Relaxed structures: LaZrGe

In LaZrGe, every Zr atom was replaced by Nb, Hf or Ta. Each began in the structure of LaZrGe, and the atoms and the lattice relaxed within its symmetry.

LaZrGe (P4/nmm), relaxed in optB86b-vdW (VASP):
{"group": "P4/nmm", "origin": 2, "cell": {"a": 4.282, "c": 8.213}, "sites": [["Ge", "2c", 0.25, 0.25, 0.2387], ["La", "2c", 0.25, 0.25, 0.6459], ["Zr", "2a", 0.25, 0.75, 0]]}

LaZrGe (P4/nmm), relaxed in r2SCAN+SOC (our DFT code):
{"group": "P4/nmm", "origin": 2, "cell": {"a": 4.307, "c": 8.333}, "sites": [["Ge", "2c", 0.25, 0.25, 0.2361], ["La", "2c", 0.25, 0.25, 0.6511], ["Zr", "2a", 0.25, 0.75, 0]]}

LaZrGe (P4/nmm), relaxed in OFR2 (VASP):
{"group": "P4/nmm", "origin": 2, "cell": {"a": 4.272, "c": 8.192}, "sites": [["Ge", "2c", 0.25, 0.25, 0.238], ["La", "2c", 0.25, 0.25, 0.6477], ["Zr", "2a", 0.25, 0.75, 0]]}

LaZrGe (P4/nmm), relaxed in HSE06 (our DFT code):
{"group": "P4/nmm", "origin": 2, "cell": {"a": 4.281, "c": 8.517}, "sites": [["Ge", "2c", 0.25, 0.25, 0.2338], ["La", "2c", 0.25, 0.25, 0.6589], ["Zr", "2a", 0.25, 0.75, 0]]}

LaNbGe (P4/nmm), relaxed in PBEsol (our DFT code):
{"group": "P4/nmm", "origin": 2, "cell": {"a": 4.036, "c": 8.334}, "sites": [["Ge", "2c", 0.25, 0.25, 0.2221], ["La", "2c", 0.25, 0.25, 0.6451], ["Nb", "2a", 0.25, 0.75, 0]]}

LaNbGe (P4/nmm), relaxed in optB86b-vdW (VASP):
{"group": "P4/nmm", "origin": 2, "cell": {"a": 4.08, "c": 8.367}, "sites": [["Ge", "2c", 0.25, 0.25, 0.2241], ["La", "2c", 0.25, 0.25, 0.6452], ["Nb", "2a", 0.25, 0.75, 0]]}

LaNbGe (P4/nmm), relaxed in r2SCAN+SOC (our DFT code):
{"group": "P4/nmm", "origin": 2, "cell": {"a": 4.093, "c": 8.458}, "sites": [["Ge", "2c", 0.25, 0.25, 0.2195], ["La", "2c", 0.25, 0.25, 0.6496], ["Nb", "2a", 0.25, 0.75, 0]]}

LaNbGe (P4/nmm), relaxed in HSE06 (our DFT code):
{"group": "P4/nmm", "origin": 2, "cell": {"a": 4.084, "c": 8.464}, "sites": [["Ge", "2c", 0.25, 0.25, 0.2172], ["La", "2c", 0.25, 0.25, 0.6523], ["Nb", "2a", 0.25, 0.75, 0]]}

LaHfGe (P4/nmm), relaxed in PBEsol (our DFT code):
{"group": "P4/nmm", "origin": 2, "cell": {"a": 4.233, "c": 8.098}, "sites": [["Ge", "2c", 0.25, 0.25, 0.2332], ["Hf", "2a", 0.25, 0.75, 0], ["La", "2c", 0.25, 0.25, 0.645]]}

LaHfGe (P4/nmm), relaxed in optB86b-vdW (VASP):
{"group": "P4/nmm", "origin": 2, "cell": {"a": 4.263, "c": 8.169}, "sites": [["Ge", "2c", 0.25, 0.25, 0.2347], ["Hf", "2a", 0.25, 0.75, 0], ["La", "2c", 0.25, 0.25, 0.6456]]}

LaHfGe (P4/nmm), relaxed in r2SCAN+SOC (our DFT code):
{"group": "P4/nmm", "origin": 2, "cell": {"a": 4.285, "c": 8.245}, "sites": [["Ge", "2c", 0.25, 0.25, 0.2306], ["Hf", "2a", 0.25, 0.75, 0], ["La", "2c", 0.25, 0.25, 0.6489]]}

LaHfGe (P4/nmm), relaxed in HSE06 (our DFT code):
{"group": "P4/nmm", "origin": 2, "cell": {"a": 4.304, "c": 8.247}, "sites": [["Ge", "2c", 0.25, 0.25, 0.2311], ["Hf", "2a", 0.25, 0.75, 0], ["La", "2c", 0.25, 0.25, 0.6507]]}

LaTaGe (P4/nmm), relaxed in PBEsol (our DFT code):
{"group": "P4/nmm", "origin": 2, "cell": {"a": 4.035, "c": 8.328}, "sites": [["Ge", "2c", 0.25, 0.25, 0.222], ["La", "2c", 0.25, 0.25, 0.6471], ["Ta", "2a", 0.25, 0.75, 0]]}

LaTaGe (P4/nmm), relaxed in optB86b-vdW (VASP):
{"group": "P4/nmm", "origin": 2, "cell": {"a": 4.07, "c": 8.366}, "sites": [["Ge", "2c", 0.25, 0.25, 0.2238], ["La", "2c", 0.25, 0.25, 0.6467], ["Ta", "2a", 0.25, 0.75, 0]]}

LaTaGe (P4/nmm), relaxed in r2SCAN+SOC (our DFT code):
{"group": "P4/nmm", "origin": 2, "cell": {"a": 4.082, "c": 8.453}, "sites": [["Ge", "2c", 0.25, 0.25, 0.2184], ["La", "2c", 0.25, 0.25, 0.6514], ["Ta", "2a", 0.25, 0.75, 0]]}

LaTaGe (P4/nmm), relaxed in OFR2 (VASP):
{"group": "P4/nmm", "origin": 2, "cell": {"a": 4.05, "c": 8.339}, "sites": [["Ge", "2c", 0.25, 0.25, 0.2221], ["La", "2c", 0.25, 0.25, 0.649], ["Ta", "2a", 0.25, 0.75, 0]]}

LaTaGe (P4/nmm), relaxed in HSE06 (our DFT code):
{"group": "P4/nmm", "origin": 2, "cell": {"a": 4.081, "c": 8.448}, "sites": [["Ge", "2c", 0.25, 0.25, 0.2179], ["La", "2c", 0.25, 0.25, 0.6523], ["Ta", "2a", 0.25, 0.75, 0]]}

LaTaGe (P4/nmm), held on the lattice of LaZrGe, relaxed in r2SCAN (our DFT code):
{"group": "P4/nmm", "origin": 2, "cell": {"a": 4.313, "c": 8.301}, "sites": [["Ge", "2c", 0.25, 0.25, 0.2168], ["La", "2c", 0.25, 0.25, 0.6624], ["Ta", "2a", 0.25, 0.75, 0]]}

LaTaGe (P4/nmm), held on the lattice of LaZrGe, relaxed in PBEsol (our DFT code):
{"group": "P4/nmm", "origin": 2, "cell": {"a": 4.251, "c": 8.121}, "sites": [["Ge", "2c", 0.25, 0.25, 0.2211], ["La", "2c", 0.25, 0.25, 0.6563], ["Ta", "2a", 0.25, 0.75, 0]]}

LaTaGe (P4/nmm), held on the lattice of LaZrGe, relaxed in optB86b-vdW (VASP):
{"group": "P4/nmm", "origin": 2, "cell": {"a": 4.282, "c": 8.214}, "sites": [["Ge", "2c", 0.25, 0.25, 0.2228], ["La", "2c", 0.25, 0.25, 0.6568], ["Ta", "2a", 0.25, 0.75, 0]]}

LaTaGe (P4/nmm), held on the lattice of LaZrGe, relaxed in r2SCAN+SOC (our DFT code):
{"group": "P4/nmm", "origin": 2, "cell": {"a": 4.307, "c": 8.332}, "sites": [["Ge", "2c", 0.25, 0.25, 0.216], ["La", "2c", 0.25, 0.25, 0.6638], ["Ta", "2a", 0.25, 0.75, 0]]}

LaTaGe (P4/nmm), held on the lattice of LaZrGe, relaxed in HSE06 (our DFT code):
{"group": "P4/nmm", "origin": 2, "cell": {"a": 4.281, "c": 8.52}, "sites": [["Ge", "2c", 0.25, 0.25, 0.2115], ["La", "2c", 0.25, 0.25, 0.6663], ["Ta", "2a", 0.25, 0.75, 0]]}
